Relaxed structures from a DFT study of interstitial Al in Si3N4 (P63/m)

They can include metastable forms and reference structures, such as a clean host or a free molecule. Learned potentials proposed many of the starting structures, and made any amorphous part.

A periodic cell (AlN96Si72, charge +2, atomic moments summing to 0.6 μB), relaxed in r2SCAN:
169
Lattice="0 13.1731 0 11.4083 6.5866 0 -3.8028 6.5866 -11.6244" pbc="T T T"
N -2.422 8.553 -10.897
N 1.024 10.986 -10.892
N 3.802 10.98 -10.889
Si -2.206 11.655 -10.897
Si 5.394 11.659 -10.902
Si 2.418 12.019 -10.898
N -2.395 13.379 -10.893
N 5.216 13.381 -10.897
N 1.378 15.15 -10.896
Si -0.209 15.846 -10.899
Si 7.402 15.847 -10.901
N -2.786 17.586 -10.896
N 0.005 17.564 -10.892
N 4.823 17.588 -10.901
N 7.612 17.564 -10.893
Si 1.595 18.233 -10.912
Si -1.38 18.6 -10.9
Si 6.231 18.6 -10.909
N 1.427 19.962 -10.894
N 5.175 21.723 -10.898
Si 3.6 22.441 -10.92
Si 5.191 14.333 -9.452
Si 4.025 17.073 -9.459
Si 1.391 20.928 -9.47
Si 6.019 21.267 -9.463
Si 7.809 23.676 -9.45
N -1.383 6.379 -9.442
Si -1.593 8.1 -9.449
N 0.009 8.769 -9.419
N 2.794 8.772 -9.446
Si 0.215 10.495 -9.443
N -1.364 11.202 -9.442
N 6.219 11.194 -9.442
N 2.381 12.975 -9.445
Si -2.426 14.327 -9.445
Si 2.211 14.699 -9.447
N -1.023 15.346 -9.445
N 3.806 15.368 -9.438
N 6.586 15.358 -9.447
N 2.434 17.785 -9.445
N 6.197 19.548 -9.443
N 7.595 21.957 -9.429
Si -1.402 5.434 -7.995
N -2.435 8.542 -7.997
Si 3.58 9.353 -8.027
N 1.036 10.979 -7.985
N 3.804 11.021 -7.98
N 8.611 11.011 -7.995
Si -2.2 11.66 -7.996
Si 5.413 11.68 -7.993
Si 2.404 12.045 -7.993
N -2.4 13.381 -7.99
N 5.224 13.391 -7.993
N 1.383 15.167 -7.988
Si -0.22 15.83 -7.994
Si 7.395 15.839 -7.996
N -0.023 17.557 -7.987
N 4.828 17.599 -7.99
N 7.625 17.554 -7.989
Si 1.557 18.16 -8.015
Si 6.271 18.595 -8.001
N 1.557 19.954 -7.963
N 5.116 21.662 -7.977
Al 3.593 19.926 -7.242
N 2.832 8.632 -6.564
N 2.48 17.856 -6.551
N -1.377 6.389 -6.545
Si 1.266 7.761 -6.5
Si -1.629 8.105 -6.537
N -0.041 8.81 -6.547
Si 0.196 10.531 -6.537
Si 7.822 10.517 -6.537
N -1.376 11.226 -6.536
N 6.224 11.19 -6.543
N 2.375 12.967 -6.534
Si 5.193 14.322 -6.535
Si 2.203 14.687 -6.534
N -1.009 15.343 -6.536
N 3.8 15.353 -6.541
N 6.581 15.359 -6.54
Si 4.053 17.039 -6.528
N 6.195 19.563 -6.541
Si 9.003 20.911 -6.536
Si 6.065 21.305 -6.519
N 7.628 21.971 -6.548
N 0.008 4.39 -5.101
Si 1.587 5.062 -5.066
Si -1.376 5.433 -5.086
N 1.407 6.795 -5.085
N 5.186 8.545 -5.088
Si 3.612 9.257 -5.061
N 1.027 10.977 -5.09
N 3.795 10.963 -5.11
N 8.626 11.011 -5.089
Si 5.393 11.65 -5.088
Si 2.416 12.016 -5.081
N 5.21 13.372 -5.088
N 8.97 15.137 -5.083
N 1.385 15.159 -5.085
Si -0.206 15.844 -5.08
Si 7.39 15.849 -5.083
N 4.828 17.586 -5.087
N 7.611 17.565 -5.09
Si 9.198 18.25 -5.078
Si 6.238 18.601 -5.071
N 9.009 19.972 -5.084
N -1.013 2.177 -3.633
N 2.438 4.624 -3.633
N 6.197 6.381 -3.629
Si 1.379 7.743 -3.611
Si 6.024 8.103 -3.616
N 0.001 8.779 -3.641
N 2.79 8.751 -3.634
N 7.609 8.786 -3.64
Si 0.207 10.497 -3.629
Si 7.816 10.504 -3.634
N 6.226 11.197 -3.639
N 2.392 12.964 -3.634
N 10.011 12.966 -3.638
Si 5.186 14.326 -3.632
Si 2.216 14.691 -3.63
Si 9.815 14.689 -3.631
N 3.806 15.368 -3.637
N 6.585 15.351 -3.634
Si 4.021 17.082 -3.623
N 10.036 17.793 -3.633
Si 8.992 20.92 -3.628
Si -0.203 2.673 -2.178
N 0.005 4.39 -2.184
Si 1.596 5.065 -2.172
Si 6.228 5.43 -2.173
N 1.413 6.789 -2.173
N 5.179 8.556 -2.176
Si 3.596 9.26 -2.172
N 1.019 10.993 -2.181
N 3.803 10.975 -2.187
N 8.626 11.002 -2.185
Si 5.395 11.651 -2.184
Si 2.42 12.014 -2.179
Si 10.032 12.016 -2.182
N 5.215 13.376 -2.182
N 1.382 15.141 -2.18
N 8.981 15.14 -2.182
Si 7.398 15.848 -2.184
N 4.826 17.583 -2.175
N 7.609 17.564 -2.18
Si 9.199 18.245 -2.179
N 9.018 19.969 -2.179
Si 4.016 3.908 -0.724
N 2.434 4.617 -0.722
N 6.194 6.381 -0.723
Si 1.382 7.742 -0.721
Si 8.993 7.745 -0.728
Si 6.018 8.106 -0.723
N 0.001 8.783 -0.723
N 2.786 8.761 -0.724
N 7.609 8.782 -0.726
N 10.396 8.763 -0.727
Si 0.208 10.5 -0.727
Si 7.82 10.497 -0.734
N 6.234 11.201 -0.733
N 2.398 12.962 -0.726
N 10.003 12.967 -0.73
Si 5.187 14.327 -0.734
Si 2.215 14.687 -0.728
Si 9.821 14.69 -0.733
N 6.588 15.347 -0.732
N 3.807 15.364 -0.719
N 10.032 17.79 -0.725

A periodic cell (AlN48Si36, charge +2, atomic moments summing to 0.5 μB), relaxed in r2SCAN:
85
Lattice="3.8028 -6.5866 5.8122 -7.6055 0 5.8122 -3.8028 -6.5866 -5.8122" pbc="T T T"
Al -4.157 -6.562 -3.515
N -2.81 -8.744 -2.186
N -6.112 -6.385 -2.224
N -2.462 -4.639 -2.192
N -1.042 -10.987 -0.728
Si -3.607 -9.272 -0.717
N -5.196 -8.567 -0.726
N -9.012 -6.798 -0.733
N -1.435 -6.791 -0.724
Si -6.228 -5.423 -0.716
Si -1.606 -5.067 -0.721
N -4.833 -4.407 -0.727
N -1.401 -1.977 -0.731
Si -0.221 -10.475 0.699
N -7.619 -8.792 0.719
N -2.798 -8.775 0.73
N -0.024 -8.779 0.738
Si -6.036 -8.107 0.73
Si -8.977 -7.747 0.715
Si -1.406 -7.738 0.729
N -6.214 -6.384 0.715
N -2.437 -4.592 0.728
Si -4.033 -3.92 0.735
N -3.832 -2.199 0.733
Si -2.261 -1.551 0.694
Si -2.585 -11.968 2.168
Si -5.468 -11.654 2.175
N -1.015 -11.098 2.181
N -3.891 -10.934 2.179
Si -3.631 -9.216 2.182
N -5.205 -8.535 2.18
N -9.015 -6.789 2.178
N -1.446 -6.795 2.18
Si 1.37 -5.454 2.173
Si -6.235 -5.44 2.178
Si -1.625 -5.082 2.181
Si -9.175 -5.046 2.175
N -7.604 -4.382 2.172
N -4.836 -4.423 2.178
N -0.024 -4.422 2.183
Si -7.41 -2.666 2.173
Si 0.244 -2.749 2.175
N -1.328 -1.877 2.181
N -6.274 -11.223 3.636
Si -7.842 -10.499 3.623
N -7.621 -8.788 3.634
N -2.794 -8.776 3.63
N -0.021 -8.773 3.62
Si -6.034 -8.104 3.637
Si 1.579 -8.107 3.618
Si -8.977 -7.742 3.643
Si -1.408 -7.735 3.632
N -6.228 -6.384 3.631
N 1.403 -6.387 3.635
N -2.437 -4.591 3.632
Si -4.043 -3.93 3.633
N -6.615 -2.162 3.628
N -3.838 -2.205 3.617
Si -5.218 -1.154 3.626
Si -0.223 -10.465 3.657
Si -2.267 -1.571 3.664
Si -5.414 -11.664 5.075
N -3.818 -10.993 5.063
Si -3.613 -9.267 5.081
N -5.201 -8.577 5.082
N -1.414 -6.791 5.084
Si -6.249 -5.436 5.081
Si 1.376 -5.427 5.07
Si -1.614 -5.068 5.085
N -7.627 -4.386 5.084
N -4.856 -4.407 5.081
N -0.012 -4.402 5.098
Si -7.414 -2.675 5.076
N -6.26 -11.227 6.543
N -2.805 -8.76 6.532
Si -6.027 -8.109 6.533
Si -1.414 -7.738 6.534
N -6.216 -6.389 6.532
N -2.468 -4.628 6.529
Si -4.045 -3.918 6.53
N -6.61 -2.156 6.542
N 1.463 -6.38 6.568
N -5.202 -8.576 7.985
N -1.393 -6.782 7.988
N -4.863 -4.396 7.987

A periodic cell (AlN48Si36, charge +3), relaxed in HSE06:
85
Lattice="3.8028 -6.5866 5.8122 -7.6055 0 5.8122 -3.8028 -6.5866 -5.8122" pbc="T T T"
N -2.765 -8.788 -2.184
N -6.249 -6.392 -2.185
N -2.43 -4.572 -2.185
N -1.023 -10.979 -0.708
Si -3.592 -9.264 -0.732
N -5.186 -8.572 -0.729
N -9.016 -6.805 -0.707
N -1.409 -6.777 -0.73
Si -6.246 -5.436 -0.733
Si -1.605 -5.051 -0.732
N -4.849 -4.403 -0.73
N -1.408 -1.97 -0.708
Si -0.213 -10.481 0.747
N -7.622 -8.805 0.744
N -2.779 -8.764 0.717
N 0.012 -8.772 0.742
Si -6.024 -8.116 0.721
Si -8.991 -7.755 0.749
Si -1.383 -7.731 0.719
N -6.221 -6.39 0.716
N -2.442 -4.595 0.718
Si -4.036 -3.905 0.72
N -3.835 -2.175 0.745
Si -2.241 -1.517 0.749
Si -5.379 -11.598 2.138
Si 1.314 -5.433 2.139
Si -7.378 -2.718 2.137
Si -2.411 -12.018 2.19
N -3.806 -10.982 2.185
N -1.024 -10.995 2.184
Si -3.592 -9.253 2.161
N -5.198 -8.597 2.173
N -9.029 -6.794 2.185
N -1.381 -6.777 2.171
Si -6.236 -5.441 2.16
Si -9.221 -5.08 2.189
Si -1.612 -5.057 2.162
N -7.626 -4.39 2.185
N -4.863 -4.38 2.173
N -0.007 -4.38 2.185
Si 0.19 -2.653 2.19
N -1.39 -1.964 2.186
N -6.381 -11.423 3.622
Si -0.233 -10.502 3.639
N -7.606 -8.776 3.615
N -2.8 -8.759 3.615
N -0.021 -8.772 3.615
Si -6.012 -8.086 3.61
Si -8.998 -7.727 3.639
Si -1.414 -7.734 3.611
N -6.205 -6.373 3.615
N 1.659 -6.386 3.623
N -2.436 -4.617 3.616
Si -4.016 -3.93 3.611
N -3.82 -2.203 3.615
N -6.726 -1.942 3.624
Si -2.213 -1.525 3.64
Si -7.862 -10.445 3.662
Si 1.552 -8.157 3.661
Si -5.138 -1.148 3.662
Si -5.405 -11.678 5.116
N -3.84 -10.984 5.056
Si -3.613 -9.274 5.05
N -5.197 -8.568 5.064
N -1.408 -6.79 5.067
Si -6.244 -5.414 5.052
Si 1.392 -5.415 5.117
Si -1.585 -5.065 5.051
N -7.611 -4.362 5.055
N -4.839 -4.396 5.065
N 0.009 -4.406 5.056
Si -7.434 -2.659 5.119
N -6.234 -11.189 6.546
N -2.806 -8.777 6.507
Si -6.028 -8.076 6.493
Si -1.418 -7.755 6.495
N -6.219 -6.363 6.508
N 1.384 -6.378 6.547
N -2.42 -4.611 6.508
Si -3.999 -3.921 6.495
N -6.593 -2.185 6.547
N -5.061 -8.34 7.988
N -1.678 -6.782 7.989
N -4.708 -4.635 7.989
Al -3.807 -6.583 8.72

A periodic cell (AlN48Si36, charge +2, net moment 1 μB), relaxed in HSE06:
85
Lattice="3.8028 -6.5866 5.8122 -7.6055 0 5.8122 -3.8028 -6.5866 -5.8122" pbc="T T T"
N -2.801 -8.758 -2.169
N -6.236 -6.365 -2.174
N -2.447 -4.565 -2.169
N -1.01 -11.111 -0.742
Si -3.637 -9.206 -0.719
N -5.21 -8.519 -0.721
N -9.036 -6.763 -0.721
N -1.452 -6.776 -0.717
Si -6.246 -5.42 -0.716
Si -1.633 -5.061 -0.717
N -4.845 -4.405 -0.718
N -1.322 -1.827 -0.745
Si -0.23 -10.486 0.747
N -7.635 -8.762 0.731
N -2.806 -8.759 0.73
N -0.035 -8.778 0.713
Si -6.046 -8.08 0.733
Si -9 -7.718 0.742
Si -1.413 -7.727 0.731
N -6.239 -6.361 0.735
N -2.442 -4.571 0.732
Si -4.041 -3.897 0.731
N -3.822 -2.176 0.709
Si -2.249 -1.501 0.753
Si -2.461 -11.996 2.202
Si -5.423 -11.635 2.173
N -3.839 -10.959 2.183
N -1.046 -10.997 2.18
Si -3.628 -9.242 2.181
N -5.214 -8.546 2.179
N -9.055 -6.765 2.188
N -1.416 -6.774 2.182
Si -6.252 -5.41 2.181
Si 1.366 -5.405 2.164
Si -1.62 -5.051 2.183
Si -9.22 -5.041 2.192
N -7.631 -4.365 2.193
N -4.858 -4.38 2.179
N -0.017 -4.387 2.206
Si -7.415 -2.659 2.171
Si 0.19 -2.663 2.193
N -1.391 -1.946 2.181
N -6.284 -11.209 3.644
Si -0.253 -10.504 3.642
Si -7.842 -10.423 3.608
N -0.063 -8.777 3.635
N -7.636 -8.741 3.646
N -2.824 -8.736 3.632
Si 1.506 -8.173 3.599
Si -6.03 -8.076 3.63
Si -9.025 -7.707 3.64
Si -1.439 -7.717 3.633
N -6.221 -6.36 3.633
N -2.468 -4.605 3.628
Si -4.046 -3.899 3.628
N -3.821 -2.184 3.63
N -6.627 -2.111 3.643
Si -2.234 -1.498 3.639
Si -5.168 -1.13 3.628
N 1.53 -6.381 3.67
Si -5.386 -11.607 5.1
N -3.813 -10.948 5.09
Si -3.616 -9.232 5.087
N -5.21 -8.551 5.082
N -1.404 -6.763 5.082
Si -6.246 -5.429 5.086
Si 1.231 -5.381 5.125
Si -1.662 -5.047 5.085
N -7.64 -4.393 5.097
N -4.869 -4.377 5.084
N -0.077 -4.34 5.083
Si -7.37 -2.718 5.101
N -6.256 -11.189 6.541
N -2.813 -8.725 6.54
Si -6.046 -8.1 6.524
Si -1.404 -7.718 6.535
N -6.214 -6.373 6.548
N 1.385 -6.356 6.539
N -2.474 -4.609 6.544
Si -4.045 -3.886 6.529
N -6.608 -2.158 6.545
N -5.209 -8.545 7.99
N -1.428 -6.771 7.992
N -4.845 -4.388 7.996
Al -4.12 -6.556 10.319

A periodic cell (AlN48Si36, charge +1), relaxed in HSE06:
85
Lattice="3.8028 -6.5866 5.8122 -7.6055 0 5.8122 -3.8028 -6.5866 -5.8122" pbc="T T T"
N -2.806 -8.745 -2.179
N -6.237 -6.361 -2.173
N -2.461 -4.61 -2.168
N -1.027 -10.983 -0.744
Si -3.614 -9.255 -0.739
N -5.205 -8.561 -0.729
N -9.052 -6.771 -0.723
N -1.411 -6.783 -0.72
Si -6.264 -5.424 -0.723
Si -1.631 -5.062 -0.716
N -4.891 -4.375 -0.739
N -1.398 -2.048 -0.693
Si -0.242 -10.52 0.727
N -0.04 -8.796 0.723
N -7.629 -8.739 0.734
N -2.814 -8.724 0.731
Si -6.029 -8.087 0.724
Si -9.023 -7.716 0.73
Si -1.399 -7.744 0.706
N -6.206 -6.367 0.732
N -2.56 -4.658 0.701
Si -4.102 -3.881 0.716
N -3.832 -2.179 0.719
Si -2.24 -1.505 0.732
Si -2.453 -12.022 2.17
Si -5.4 -11.632 2.182
N -3.814 -10.955 2.168
N -1.047 -11.005 2.174
Si -3.618 -9.246 2.175
N -5.2 -8.549 2.173
N -9.048 -6.773 2.183
N -1.243 -6.712 2.179
Al 0.591 -5.793 2.183
Si -6.246 -5.435 2.194
Si -9.225 -5.053 2.187
Si -1.776 -4.956 2.183
N -7.627 -4.405 2.2
N -4.884 -4.367 2.187
N -0.242 -4.264 2.186
Si -7.392 -2.701 2.187
Si 0.151 -2.624 2.188
N -1.416 -1.885 2.19
N -6.242 -11.177 3.635
Si -0.255 -10.516 3.631
Si -7.818 -10.439 3.634
N -0.038 -8.794 3.632
N -7.624 -8.742 3.633
N -2.812 -8.709 3.617
Si -6.022 -8.096 3.626
Si -9.016 -7.721 3.628
N 1.553 -6.463 3.606
N -6.611 -2.181 3.646
N -3.838 -2.177 3.649
Si -2.251 -1.493 3.641
Si -5.211 -1.133 3.639
Si 1.576 -8.232 3.669
Si -1.393 -7.736 3.654
N -6.177 -6.374 3.657
N -2.552 -4.65 3.668
Si -4.097 -3.877 3.654
N -0.006 -4.402 5.041
Si -5.416 -11.635 5.09
N -3.826 -10.964 5.093
Si -3.594 -9.258 5.081
N -5.197 -8.605 5.064
N -1.407 -6.776 5.085
Si -6.21 -5.447 5.123
Si 1.396 -5.431 5.056
Si -1.618 -5.05 5.083
N -7.619 -4.435 5.141
N -4.868 -4.37 5.124
Si -7.394 -2.71 5.114
N -6.253 -11.186 6.543
N -2.804 -8.744 6.543
Si -6.033 -8.229 6.513
N 1.396 -6.367 6.509
N -2.442 -4.593 6.536
Si -4.024 -3.848 6.546
Si -1.394 -7.718 6.552
N -6.052 -6.464 6.577
N -6.609 -2.167 6.555
N -5.235 -8.682 7.996
N -1.363 -6.769 7.998
Si -4.486 -6.218 8.001
N -4.785 -4.432 7.998

A periodic cell (AlN48Si36, net moment 1 μB), relaxed in HSE06:
85
Lattice="3.8028 -6.5866 5.8122 -7.6055 0 5.8122 -3.8028 -6.5866 -5.8122" pbc="T T T"
N -2.819 -8.752 -2.183
N -6.246 -6.366 -2.165
N -2.465 -4.618 -2.174
N -1.043 -11.003 -0.729
Si -3.624 -9.256 -0.73
N -5.215 -8.555 -0.73
N -9.058 -6.783 -0.724
N -1.448 -6.786 -0.73
Si -6.261 -5.425 -0.719
Si -1.632 -5.063 -0.718
N -4.872 -4.399 -0.731
N -1.413 -2.003 -0.707
Si -0.246 -10.511 0.731
N -7.647 -8.776 0.732
N -0.048 -8.802 0.726
N -2.816 -8.737 0.72
Si -6.047 -8.107 0.724
Si -9.031 -7.736 0.73
Si -1.402 -7.728 0.724
N -6.225 -6.384 0.723
N -2.514 -4.633 0.714
Si -4.072 -3.895 0.72
N -3.844 -2.182 0.725
Si -2.255 -1.499 0.726
Si -2.436 -12.019 2.187
Si -5.354 -11.592 2.176
N -1.035 -11.017 2.183
N -3.785 -10.944 2.182
Si -3.608 -9.228 2.176
N -5.207 -8.558 2.173
N -9.059 -6.789 2.18
N -1.427 -6.768 2.179
Si -6.254 -5.438 2.173
Al 1.131 -5.433 2.166
Si -9.241 -5.068 2.184
Si -1.69 -5.037 2.18
N -7.644 -4.413 2.179
N -4.873 -4.391 2.179
N -0.191 -4.267 2.178
Si -7.421 -2.714 2.182
Si 0.125 -2.617 2.183
N -1.431 -1.878 2.187
N -6.215 -11.143 3.626
Si -0.249 -10.506 3.636
N -7.638 -8.765 3.633
N -0.054 -8.795 3.637
N -2.819 -8.732 3.635
Si -6.036 -8.104 3.629
Si -9.027 -7.732 3.634
Si -1.407 -7.723 3.633
N -6.208 -6.383 3.613
Si -4.076 -3.904 3.643
N -6.604 -2.206 3.632
N -3.847 -2.189 3.643
Si -2.261 -1.499 3.643
Si -5.217 -1.145 3.639
Si -7.83 -10.469 3.657
Si 1.536 -8.142 3.662
N 1.347 -6.438 3.685
N -2.511 -4.629 3.65
Si -5.416 -11.642 5.092
N -3.83 -10.971 5.098
Si -3.618 -9.257 5.085
N -5.212 -8.588 5.076
N -1.453 -6.78 5.092
Si -6.261 -5.459 5.08
Si 1.351 -5.445 5.082
Si -1.618 -5.054 5.075
N -7.638 -4.404 5.083
N -4.866 -4.409 5.104
N -0.024 -4.387 5.078
Si -7.427 -2.691 5.095
N -6.263 -11.204 6.538
N -2.805 -8.775 6.549
Si -6.065 -8.133 6.518
Si -1.412 -7.726 6.54
N -6.275 -6.442 6.47
N 1.371 -6.365 6.545
N -2.42 -4.568 6.543
Si -4.033 -3.901 6.533
N -6.625 -2.169 6.545
N -5.237 -8.612 7.998
N -1.383 -6.757 7.998
N -4.769 -4.502 8.01
Si -3.99 -6.366 8.158

A periodic cell (AlN48Si36, charge -1), relaxed in HSE06:
85
Lattice="3.8028 -6.5866 5.8122 -7.6055 0 5.8122 -3.8028 -6.5866 -5.8122" pbc="T T T"
N -2.837 -8.735 -2.195
N -6.233 -6.371 -2.174
N -2.462 -4.626 -2.176
Si -3.615 -9.261 -0.74
N -5.216 -8.567 -0.742
N -9.04 -6.768 -0.737
N -1.451 -6.798 -0.744
Si -6.248 -5.432 -0.724
Si -1.625 -5.079 -0.728
N -4.858 -4.408 -0.724
N -1.418 -2.019 -0.729
N -1.156 -10.851 -0.633
N -7.651 -8.781 0.708
N -2.835 -8.71 0.718
Si -6.052 -8.117 0.711
Si -9.026 -7.73 0.718
Si -1.402 -7.728 0.716
N -6.221 -6.391 0.712
N -2.5 -4.636 0.709
Si -4.06 -3.899 0.722
N -3.847 -2.183 0.719
Si -2.254 -1.51 0.712
Si -0.254 -10.482 0.759
N -0.046 -8.785 0.758
N -3.777 -10.951 2.14
Al 1.196 -5.433 2.08
Si -2.433 -12.019 2.179
Si -5.367 -11.593 2.172
N -1.03 -11.016 2.209
Si -3.622 -9.232 2.164
N -5.211 -8.556 2.155
N -9.043 -6.792 2.176
N -1.425 -6.77 2.179
Si -6.262 -5.445 2.163
Si -9.234 -5.061 2.171
Si -1.672 -5.039 2.176
N -7.636 -4.397 2.17
N -4.871 -4.401 2.166
N -0.164 -4.291 2.171
Si -7.445 -2.67 2.173
Si 0.133 -2.632 2.176
N -1.435 -1.902 2.172
N -6.063 -10.967 3.624
Si -0.241 -10.512 3.647
N -7.65 -8.833 3.649
N -2.83 -8.736 3.627
Si -6.067 -8.16 3.621
Si 1.527 -8.181 3.63
Si -9.002 -7.769 3.624
Si -1.427 -7.727 3.627
N -6.222 -6.415 3.584
N -2.509 -4.628 3.636
Si -4.077 -3.903 3.628
N -6.604 -2.205 3.63
N -3.85 -2.188 3.627
Si -2.26 -1.509 3.632
Si -5.219 -1.134 3.627
Si -7.818 -10.624 3.7
N -0.068 -8.791 3.652
N 1.503 -6.421 3.654
Si -6.261 -5.477 5.041
Si -5.395 -11.615 5.078
N -3.797 -10.967 5.117
Si -3.623 -9.25 5.086
N -5.207 -8.578 5.078
N -1.436 -6.78 5.08
Si 1.366 -5.414 5.1
Si -1.63 -5.054 5.07
N -7.635 -4.41 5.067
N -4.866 -4.422 5.074
N -0.036 -4.398 5.057
Si -7.421 -2.701 5.086
N -6.304 -6.457 6.41
N -6.277 -11.217 6.523
N -2.821 -8.738 6.543
Si -6.061 -8.13 6.518
Si -1.416 -7.714 6.545
N 1.388 -6.375 6.537
N -2.438 -4.592 6.53
Si -4.045 -3.918 6.529
N -6.633 -2.158 6.534
N -5.305 -8.726 7.984
N -1.361 -6.752 7.994
N -4.813 -4.433 7.984
Si -4.164 -6.238 8.809

A periodic cell (AlN48Si36, charge -2, net moment 1 μB), relaxed in HSE06:
85
Lattice="3.8028 -6.5866 5.8122 -7.6055 0 5.8122 -3.8028 -6.5866 -5.8122" pbc="T T T"
N -2.807 -8.749 -2.132
N -6.217 -6.384 -2.14
N -2.47 -4.631 -2.126
N -1.09 -10.935 -0.697
Si -3.602 -9.276 -0.686
N -5.179 -8.55 -0.682
N -8.926 -6.783 -0.683
N -1.452 -6.787 -0.687
Si -6.269 -5.433 -0.678
Si -1.605 -5.053 -0.687
N -4.848 -4.456 -0.674
N -1.386 -2.159 -0.587
N -7.612 -8.772 0.744
N -0.098 -8.795 0.701
Si -0.251 -10.512 0.751
N -2.836 -8.758 0.776
Si -6.03 -8.088 0.756
Si -8.984 -7.707 0.785
Si -1.437 -7.741 0.758
N -6.228 -6.371 0.777
N -2.456 -4.645 0.774
Si -4.036 -3.931 0.767
N -3.826 -2.214 0.785
Si -2.212 -1.57 0.761
Si -2.441 -12.047 2.197
Si -5.405 -11.653 2.227
N -3.81 -10.992 2.197
N -1.043 -11.039 2.205
Si -3.636 -9.269 2.224
N -5.208 -8.554 2.193
N -1.446 -6.805 2.223
N -9.017 -6.738 2.224
Si -6.275 -5.391 2.227
Si 1.362 -5.431 2.184
Si -1.615 -5.081 2.22
Si -9.201 -4.945 2.2
N -4.816 -4.444 2.22
N -0.026 -4.394 2.211
N -7.601 -4.317 2.243
Si 0.206 -2.674 2.225
N -1.375 -1.965 2.238
N -7.646 -8.78 3.64
Al 1.577 -8.289 3.625
Si -6.053 -8.12 3.643
N 1.467 -6.367 3.625
N -6.145 -11.022 3.659
Si -7.829 -10.52 3.659
Si -0.264 -10.524 3.674
N -0.151 -8.845 3.691
N -2.878 -8.741 3.677
Si -1.438 -7.775 3.678
Si -9.008 -7.715 3.659
N -6.213 -6.39 3.655
N -2.441 -4.63 3.677
Si -4.034 -3.923 3.669
N -6.44 -2.341 3.746
N -3.768 -2.218 3.677
Si -2.201 -1.519 3.677
Si -5.147 -1.189 3.71
Si -5.42 -11.653 5.108
N -3.83 -10.968 5.139
Si -3.65 -9.247 5.148
N -5.233 -8.552 5.09
N -1.424 -6.8 5.127
Si -6.223 -5.475 5.122
Si 1.378 -5.45 5.1
Si -1.61 -5.083 5.129
N -4.811 -4.456 5.128
N -0.018 -4.409 5.117
N -7.594 -4.438 5.156
Si -7.373 -2.715 5.166
N -6.313 -11.293 6.53
Si -6.099 -8.183 6.543
N -2.825 -8.726 6.574
Si -1.403 -7.756 6.586
N -6.214 -6.427 6.575
N 1.402 -6.413 6.551
N -2.442 -4.621 6.584
Si -4.028 -3.898 6.568
N -6.568 -2.169 6.609
N -5.445 -9.026 7.834
N -4.889 -4.325 7.998
Si -3.722 -9.04 8.08
N -1.373 -6.805 8.058
Si -4.012 -6.788 9.193

A periodic cell (AlN48Si36, charge -3), relaxed in HSE06:
85
Lattice="3.8028 -6.5866 5.8122 -7.6055 0 5.8122 -3.8028 -6.5866 -5.8122" pbc="T T T"
Si -1.412 -7.686 -2.152
N -2.489 -4.642 -2.151
N -2.797 -8.753 -2.147
Si -5.947 -8.084 -2.117
N -6.195 -6.365 -2.136
N -1.069 -10.981 -0.716
Si -3.586 -9.28 -0.691
N -5.146 -8.527 -0.659
N -8.854 -6.78 -0.696
N -1.446 -6.737 -0.696
Si -6.281 -5.418 -0.676
Si -1.592 -4.955 -0.685
N -4.856 -4.45 -0.673
N -1.623 -2.396 -0.461
Si -0.252 -10.507 0.74
N -0.119 -8.788 0.658
Si -1.439 -7.712 0.74
N -7.613 -8.783 0.757
N -2.828 -8.748 0.772
Si -6.036 -8.08 0.759
Si -8.994 -7.72 0.759
N -6.234 -6.36 0.781
N -2.487 -4.698 0.798
Si -4.044 -3.946 0.778
Si -2.294 -1.602 0.815
N -3.902 -2.231 0.858
Si -2.449 -12.043 2.193
Si -5.394 -11.654 2.22
N -3.81 -10.966 2.209
N -1.052 -11.032 2.19
Si -3.632 -9.247 2.223
N -5.212 -8.539 2.197
N -1.436 -6.806 2.223
N -9.015 -6.743 2.206
Si 1.367 -5.467 2.216
Si -6.283 -5.376 2.233
Si -1.612 -5.083 2.227
Si -9.212 -4.972 2.195
N -4.812 -4.468 2.231
N -0.015 -4.4 2.211
N -7.622 -4.317 2.231
Si 0.21 -2.672 2.182
N -1.363 -1.955 2.255
N -7.652 -8.759 3.629
Si -6.063 -8.079 3.634
N -6.205 -11.106 3.653
Si -7.841 -10.483 3.655
Si -0.272 -10.522 3.666
N -0.151 -8.852 3.672
N -2.882 -8.72 3.678
Al 1.62 -8.339 3.663
Si -1.422 -7.775 3.675
N -6.24 -6.361 3.665
N 1.426 -6.409 3.652
N -2.442 -4.63 3.682
Si -4.04 -3.892 3.674
N -6.24 -2.4 3.652
N -3.68 -2.206 3.697
Si -5.057 -1.179 3.664
Si -7.503 -2.481 5.043
Si -5.419 -11.665 5.105
N -3.843 -10.948 5.128
Si -3.67 -9.219 5.145
N -5.256 -8.543 5.06
N -1.426 -6.803 5.126
Si 1.374 -5.486 5.093
Si -6.261 -5.398 5.121
Si -1.604 -5.087 5.123
N -4.795 -4.458 5.133
N -0.008 -4.411 5.125
N -7.596 -4.328 5.101
N -6.316 -11.298 6.524
Si -6.123 -8.155 6.515
N -2.875 -8.686 6.569
Si -1.435 -7.752 6.595
N -6.229 -6.397 6.56
N 1.404 -6.427 6.561
N -2.433 -4.624 6.582
Si -4.025 -3.914 6.572
N -6.599 -2.13 6.568
N -5.454 -8.967 7.781
N -1.269 -6.77 8.02
N -4.851 -4.393 8.014
Si -3.736 -9.059 8.1
Si -3.794 -7.168 9.484
